Trigonal Ag2ScAlO4 from first principles

This crystal was built from CuAlO2 (R-3m) by making a 2 + 2 superlattice of Al and Sc (0001) planes, then replacing Cu by Ag.

VASP relaxed the cell in r2SCAN, with PBE PAW potentials (O, Al, Sc_sv, Ag), a 520 eV cutoff, Gaussian smearing of 0.02 eV. That geometry also served for the hybrid HSE06 (VASP). A copy was also relaxed with PBEsol (VASP) and the machine-learned potential SevenNet-l3i5.

Computing times, on virtual CPUs of a shared Intel Xeon server
Method | k-points | One run
r2SCAN (VASP) | 8×8×8 | 3.5 min on 16 CPUs
PBEsol (VASP) | 8×8×8 | 3.1 min on 4 CPUs
MS-B86bl (VASP) | 8×8×8 | 5.8 min on 8 CPUs
mBJ (VASP) | 8×8×8 | 4.4 min on 6 CPUs
HSE06 (VASP) | 5×5×5 | 2.4 h on 16 CPUs
SevenNet-l3i5 | n/a | under 1 s on 1 CPU
One run is the wall time to compute the 16-atom cell from scratch, at fixed geometry with those k-points, plus any analysis of its bands, orbitals and charges, which differs between methods.

Trigonal, R-3m (No. 166, hexagonal axes), with a = 3.041 Å, c = 74.374 Å
O 6c (0, 0, 0.2243), 6c (0, 0, 0.0283), 6c (0, 0, 0.2805), 6c (0, 0, 0.4720)
Sc 6c (0, 0, 0.1239)
Al 6c (0, 0, 0.3739)
Ag 6c (0, 0, 0.2522), 3a (0, 0, 0), 3b (0, 0, 1/2)

Sc has 6 O at 2.07 Å; Al has 6 O at 1.98 Å.

At 0 K, SevenNet-l3i5 finds no imaginary vibration in a supercell of 64 atoms.

Property | r2SCAN | HSE06 | PBEsol | SevenNet-l3i5
Band gap (eV) | 2.01 | 2.96 | 1.63 | n/a
Formation energy (eV/atom) | −2.312 | n/a | −2.146 | −2.064
Volume per atom (Å³) | 12.41 | n/a | 12.25 | 12.80
Bulk modulus (GPa) | n/a | n/a | n/a | 136
Harmonic-mean electron mass (m_e) | 0.531 | n/a | 0.515 | n/a

In r2SCAN the gap is indirect; the valence edge is mainly Ag d and O p.